Relaxed structures: Mo3VS2Se6

Biaxial strain was applied to Mo3VS2Se6 in the (001) plane. Positive strain is tensile. Indices refer to the conventional cell of the ordered crystal (Pm). On the hexagonal axes of the simpler crystal in which V and Mo aren't told apart, (001) is of the type {0001}. The atoms and the rest of the lattice relaxed, so that the only stress is the imposed one.

Mo3VS2Se6 (Pm), relaxed in rev-vdW-DF2 (VASP):
{"group": "Pm", "cell": {"a": 5.668, "b": 3.268, "c": 12.692, "beta": 90.03}, "sites": [["Mo", "1a", 0.3303, 0, 0.2532], ["Mo", "1a", 0.6659, 0, 0.7421], ["Mo", "1b", 0.1659, 0.5, 0.742], ["S", "1a", 0.3327, 0, 0.6225], ["S", "1b", 0.8322, 0.5, 0.6225], ["Se", "1a", 0.333, 0, 0.8762], ["Se", "1a", 0.6732, 0, 0.1256], ["Se", "1a", 0.6737, 0, 0.3802], ["Se", "1b", 0.1613, 0.5, 0.1215], ["Se", "1b", 0.1615, 0.5, 0.3847], ["Se", "1b", 0.8326, 0.5, 0.8762], ["V", "1b", 0.8377, 0.5, 0.2532]]}

Mo3VS2Se6 (Pm), -2.4% biaxial strain in the (001) plane, relaxed in r2SCAN+D3(BJ) (VASP):
{"group": "Pm", "cell": {"a": 5.534, "b": 3.19, "c": 12.829, "beta": 90.03}, "sites": [["Mo", "1a", 0.3269, 0, 0.2534], ["Mo", "1a", 0.6658, 0, 0.742], ["Mo", "1b", 0.1657, 0.5, 0.742], ["S", "1a", 0.3327, 0, 0.6227], ["S", "1b", 0.8321, 0.5, 0.6227], ["Se", "1a", 0.3328, 0, 0.8752], ["Se", "1a", 0.6732, 0, 0.1276], ["Se", "1a", 0.6737, 0, 0.3789], ["Se", "1b", 0.1611, 0.5, 0.1217], ["Se", "1b", 0.1613, 0.5, 0.3851], ["Se", "1b", 0.8325, 0.5, 0.8753], ["V", "1b", 0.842, 0.5, 0.2535]]}

Mo3VS2Se6 (Pm), -2.4% biaxial strain in the (001) plane, relaxed in rev-vdW-DF2 (VASP):
{"group": "Pm", "cell": {"a": 5.53, "b": 3.19, "c": 12.859, "beta": 90.03}, "sites": [["Mo", "1a", 0.3276, 0, 0.2534], ["Mo", "1a", 0.6658, 0, 0.7418], ["Mo", "1b", 0.1656, 0.5, 0.7418], ["S", "1a", 0.3327, 0, 0.6216], ["S", "1b", 0.8319, 0.5, 0.6217], ["Se", "1a", 0.3328, 0, 0.8764], ["Se", "1a", 0.6734, 0, 0.1261], ["Se", "1a", 0.6739, 0, 0.3803], ["Se", "1b", 0.1611, 0.5, 0.1204], ["Se", "1b", 0.1613, 0.5, 0.3864], ["Se", "1b", 0.8324, 0.5, 0.8765], ["V", "1b", 0.8416, 0.5, 0.2535]]}

Mo3VS2Se6 (Pm), -1.2% biaxial strain in the (001) plane, relaxed in r2SCAN+D3(BJ) (VASP):
{"group": "Pm", "cell": {"a": 5.602, "b": 3.23, "c": 12.759, "beta": 90.03}, "sites": [["Mo", "1a", 0.3281, 0, 0.2533], ["Mo", "1a", 0.6657, 0, 0.7422], ["Mo", "1b", 0.1656, 0.5, 0.7421], ["S", "1a", 0.3325, 0, 0.6232], ["S", "1b", 0.8319, 0.5, 0.6232], ["Se", "1a", 0.3327, 0, 0.875], ["Se", "1a", 0.6734, 0, 0.1276], ["Se", "1a", 0.6738, 0, 0.3787], ["Se", "1b", 0.1615, 0.5, 0.1222], ["Se", "1b", 0.1617, 0.5, 0.3843], ["Se", "1b", 0.8323, 0.5, 0.875], ["V", "1b", 0.8408, 0.5, 0.2534]]}

Mo3VS2Se6 (Pm), -1.2% biaxial strain in the (001) plane, relaxed in rev-vdW-DF2 (VASP):
{"group": "Pm", "cell": {"a": 5.598, "b": 3.229, "c": 12.777, "beta": 90.03}, "sites": [["Mo", "1a", 0.3282, 0, 0.2534], ["Mo", "1a", 0.6659, 0, 0.7419], ["Mo", "1b", 0.1658, 0.5, 0.7418], ["S", "1a", 0.3327, 0, 0.622], ["S", "1b", 0.8321, 0.5, 0.622], ["Se", "1a", 0.3329, 0, 0.8762], ["Se", "1a", 0.6732, 0, 0.1261], ["Se", "1a", 0.6737, 0, 0.3802], ["Se", "1b", 0.1612, 0.5, 0.1209], ["Se", "1b", 0.1614, 0.5, 0.3858], ["Se", "1b", 0.8325, 0.5, 0.8763], ["V", "1b", 0.8405, 0.5, 0.2535]]}

Mo3VS2Se6 (Pm), +1.2% biaxial strain in the (001) plane, relaxed in r2SCAN+D3(BJ) (VASP):
{"group": "Pm", "cell": {"a": 5.738, "b": 3.308, "c": 12.613, "beta": 90.02}, "sites": [["Mo", "1a", 0.3351, 0, 0.2529], ["Mo", "1a", 0.6664, 0, 0.7425], ["Mo", "1b", 0.1664, 0.5, 0.7425], ["S", "1a", 0.3332, 0, 0.6242], ["S", "1b", 0.8329, 0.5, 0.6243], ["Se", "1a", 0.3334, 0, 0.8749], ["Se", "1a", 0.6733, 0, 0.126], ["Se", "1a", 0.6736, 0, 0.3794], ["Se", "1b", 0.1609, 0.5, 0.1246], ["Se", "1b", 0.1611, 0.5, 0.381], ["Se", "1b", 0.8331, 0.5, 0.8748], ["V", "1b", 0.8306, 0.5, 0.2529]]}

Mo3VS2Se6 (Pm), +1.2% biaxial strain in the (001) plane, relaxed in rev-vdW-DF2 (VASP):
{"group": "Pm", "cell": {"a": 5.734, "b": 3.308, "c": 12.608, "beta": 90.02}, "sites": [["Mo", "1a", 0.3329, 0, 0.2528], ["Mo", "1a", 0.666, 0, 0.7424], ["Mo", "1b", 0.166, 0.5, 0.7424], ["S", "1a", 0.3328, 0, 0.623], ["S", "1b", 0.8324, 0.5, 0.6231], ["Se", "1a", 0.333, 0, 0.8765], ["Se", "1a", 0.6733, 0, 0.1248], ["Se", "1a", 0.6737, 0, 0.3803], ["Se", "1b", 0.1614, 0.5, 0.1221], ["Se", "1b", 0.1616, 0.5, 0.3833], ["Se", "1b", 0.8326, 0.5, 0.8764], ["V", "1b", 0.8342, 0.5, 0.2528]]}

Mo3VS2Se6 (Pm), +2.4% biaxial strain in the (001) plane, relaxed in r2SCAN+D3(BJ) (VASP):
{"group": "Pm", "cell": {"a": 5.806, "b": 3.347, "c": 12.547, "beta": 90.02}, "sites": [["Mo", "1a", 0.3357, 0, 0.2527], ["Mo", "1a", 0.6657, 0, 0.7427], ["Mo", "1b", 0.1657, 0.5, 0.7427], ["S", "1a", 0.3325, 0, 0.6247], ["S", "1b", 0.8322, 0.5, 0.6248], ["Se", "1a", 0.3327, 0, 0.8747], ["Se", "1a", 0.6737, 0, 0.1262], ["Se", "1a", 0.6741, 0, 0.3789], ["Se", "1b", 0.1618, 0.5, 0.1249], ["Se", "1b", 0.162, 0.5, 0.3804], ["Se", "1b", 0.8324, 0.5, 0.8747], ["V", "1b", 0.8314, 0.5, 0.2527]]}

Mo3VS2Se6 (Pm), +2.4% biaxial strain in the (001) plane, relaxed in rev-vdW-DF2 (VASP):
{"group": "Pm", "cell": {"a": 5.802, "b": 3.347, "c": 12.534, "beta": 90.03}, "sites": [["Mo", "1a", 0.334, 0, 0.2525], ["Mo", "1a", 0.6658, 0, 0.7426], ["Mo", "1b", 0.1658, 0.5, 0.7426], ["S", "1a", 0.3325, 0, 0.6235], ["S", "1b", 0.8322, 0.5, 0.6236], ["Se", "1a", 0.3328, 0, 0.8764], ["Se", "1a", 0.6735, 0, 0.1247], ["Se", "1a", 0.6739, 0, 0.38], ["Se", "1b", 0.1617, 0.5, 0.1226], ["Se", "1b", 0.1619, 0.5, 0.3824], ["Se", "1b", 0.8324, 0.5, 0.8764], ["V", "1b", 0.8334, 0.5, 0.2525]]}

Mo3VS2Se6 (Pm), +2.4% biaxial strain in the (001) plane, other dimensions held, relaxed in r2SCAN+D3(BJ) (VASP):
{"group": "Pm", "cell": {"a": 5.806, "b": 3.347, "c": 12.694, "beta": 90.04}, "sites": [["Mo", "1a", 0.3354, 0, 0.2528], ["Mo", "1a", 0.666, 0, 0.7427], ["Mo", "1b", 0.166, 0.5, 0.7427], ["S", "1a", 0.3327, 0, 0.6259], ["S", "1b", 0.8324, 0.5, 0.626], ["Se", "1a", 0.333, 0, 0.8733], ["Se", "1a", 0.6734, 0, 0.1276], ["Se", "1a", 0.6739, 0, 0.3776], ["Se", "1b", 0.1615, 0.5, 0.1262], ["Se", "1b", 0.1619, 0.5, 0.3792], ["Se", "1b", 0.8328, 0.5, 0.8733], ["V", "1b", 0.8312, 0.5, 0.2528]]}

Mo3VS2Se6 (Pm), +2.4% biaxial strain in the (001) plane, other dimensions held, relaxed in rev-vdW-DF2 (VASP):
{"group": "Pm", "cell": {"a": 5.802, "b": 3.347, "c": 12.695, "beta": 90.03}, "sites": [["Mo", "1a", 0.334, 0, 0.2527], ["Mo", "1a", 0.6659, 0, 0.7425], ["Mo", "1b", 0.1658, 0.5, 0.7425], ["S", "1a", 0.3326, 0, 0.6248], ["S", "1b", 0.8323, 0.5, 0.6249], ["Se", "1a", 0.3329, 0, 0.8748], ["Se", "1a", 0.6734, 0, 0.1263], ["Se", "1a", 0.6738, 0, 0.3787], ["Se", "1b", 0.1617, 0.5, 0.1241], ["Se", "1b", 0.1619, 0.5, 0.3811], ["Se", "1b", 0.8326, 0.5, 0.8747], ["V", "1b", 0.8332, 0.5, 0.2527]]}
